Relaxed structures: Ti3AlC2

In Ti3AlC2, every Ti atom was replaced by Zr or Nb. Each began in the structure of Ti3AlC2, and the atoms and the lattice relaxed within its symmetry.

Ti3AlC2 (P63/mmc), relaxed in LDA (VASP):
{"group": "P6_3/mmc", "cell": {"a": 3.033, "c": 18.355}, "sites": [["Al", "2b", 0, 0, 0.25], ["C", "4f", "1/3", "2/3", 0.5693], ["Ti", "2a", 0, 0, 0], ["Ti", "4f", "1/3", "2/3", 0.1272]]}

Ti3AlC2 (P63/mmc), relaxed in HISS (our DFT code):
{"group": "P6_3/mmc", "cell": {"a": 3.044, "c": 18.502}, "sites": [["Al", "2b", 0, 0, 0.25], ["C", "4f", "1/3", "2/3", 0.5694], ["Ti", "2a", 0, 0, 0], ["Ti", "4f", "1/3", "2/3", 0.1268]]}

Ti3AlC2 (P63/mmc), relaxed in AM05 (SIESTA):
{"group": "P6_3/mmc", "cell": {"a": 3.05, "c": 18.542}, "sites": [["Al", "2b", 0, 0, 0.25], ["C", "4f", "1/3", "2/3", 0.569], ["Ti", "2a", 0, 0, 0], ["Ti", "4f", "1/3", "2/3", 0.1269]]}

Zr3AlC2 (P63/mmc), relaxed in LDA (VASP):
{"group": "P6_3/mmc", "cell": {"a": 3.293, "c": 19.674}, "sites": [["Al", "2b", 0, 0, 0.25], ["C", "4f", "1/3", "2/3", 0.5709], ["Zr", "2a", 0, 0, 0], ["Zr", "4f", "1/3", "2/3", 0.1304]]}

Zr3AlC2 (P63/mmc), relaxed in TM (VASP):
{"group": "P6_3/mmc", "cell": {"a": 3.319, "c": 19.856}, "sites": [["Al", "2b", 0, 0, 0.25], ["C", "4f", "1/3", "2/3", 0.5708], ["Zr", "2a", 0, 0, 0], ["Zr", "4f", "1/3", "2/3", 0.1306]]}

Nb3AlC2 (P63/mmc), relaxed in LDA (VASP):
{"group": "P6_3/mmc", "cell": {"a": 3.097, "c": 18.998}, "sites": [["Al", "2b", 0, 0, 0.25], ["C", "4f", "1/3", "2/3", 0.5694], ["Nb", "2a", 0, 0, 0], ["Nb", "4f", "1/3", "2/3", 0.1339]]}

Nb3AlC2 (P63/mmc), relaxed in TM (VASP):
{"group": "P6_3/mmc", "cell": {"a": 3.1, "c": 19.15}, "sites": [["Al", "2b", 0, 0, 0.25], ["C", "4f", "1/3", "2/3", 0.5688], ["Nb", "2a", 0, 0, 0], ["Nb", "4f", "1/3", "2/3", 0.1334]]}

Nb3AlC2 (P63/mmc), relaxed in HSE06 (our DFT code):
{"group": "P6_3/mmc", "cell": {"a": 3.094, "c": 19.146}, "sites": [["Al", "2b", 0, 0, 0.25], ["C", "4f", "1/3", "2/3", 0.5685], ["Nb", "2a", 0, 0, 0], ["Nb", "4f", "1/3", "2/3", 0.1331]]}

Nb3AlC2 (P63/mmc), relaxed in HISS (our DFT code):
{"group": "P6_3/mmc", "cell": {"a": 3.083, "c": 19.132}, "sites": [["Al", "2b", 0, 0, 0.25], ["C", "4f", "1/3", "2/3", 0.5682], ["Nb", "2a", 0, 0, 0], ["Nb", "4f", "1/3", "2/3", 0.1331]]}

Nb3AlC2 (P63/mmc), relaxed in AM05 (SIESTA):
{"group": "P6_3/mmc", "cell": {"a": 3.094, "c": 19.107}, "sites": [["Al", "2b", 0, 0, 0.25], ["C", "4f", "1/3", "2/3", 0.5689], ["Nb", "2a", 0, 0, 0], ["Nb", "4f", "1/3", "2/3", 0.1328]]}

Zr3AlC2 (P63/mmc), held on the lattice of Ti3AlC2, relaxed in LDA (VASP):
{"group": "P6_3/mmc", "cell": {"a": 3.033, "c": 18.356}, "sites": [["Al", "2b", 0, 0, 0.25], ["C", "4f", "1/3", "2/3", 0.5732], ["Zr", "2a", 0, 0, 0], ["Zr", "4f", "1/3", "2/3", 0.1381]]}

Zr3AlC2 (P63/mmc), held on the lattice of Ti3AlC2, relaxed in TM (VASP):
{"group": "P6_3/mmc", "cell": {"a": 3.063, "c": 18.56}, "sites": [["Al", "2b", 0, 0, 0.25], ["C", "4f", "1/3", "2/3", 0.5728], ["Zr", "2a", 0, 0, 0], ["Zr", "4f", "1/3", "2/3", 0.1375]]}

Zr3AlC2 (P63/mmc), held on the lattice of Ti3AlC2, relaxed in r2SCAN+SOC (our DFT code):
{"group": "P6_3/mmc", "cell": {"a": 3.069, "c": 18.639}, "sites": [["Al", "2b", 0, 0, 0.25], ["C", "4f", "1/3", "2/3", 0.5728], ["Zr", "2a", 0, 0, 0], ["Zr", "4f", "1/3", "2/3", 0.1373]]}

Zr3AlC2 (P63/mmc), held on the lattice of Ti3AlC2, relaxed in HSE06 (our DFT code):
{"group": "P6_3/mmc", "cell": {"a": 3.056, "c": 18.549}, "sites": [["Al", "2b", 0, 0, 0.25], ["C", "4f", "1/3", "2/3", 0.5728], ["Zr", "2a", 0, 0, 0], ["Zr", "4f", "1/3", "2/3", 0.137]]}

Zr3AlC2 (P63/mmc), held on the lattice of Ti3AlC2, relaxed in HISS (our DFT code):
{"group": "P6_3/mmc", "cell": {"a": 3.044, "c": 18.502}, "sites": [["Al", "2b", 0, 0, 0.25], ["C", "4f", "1/3", "2/3", 0.5728], ["Zr", "2a", 0, 0, 0], ["Zr", "4f", "1/3", "2/3", 0.137]]}
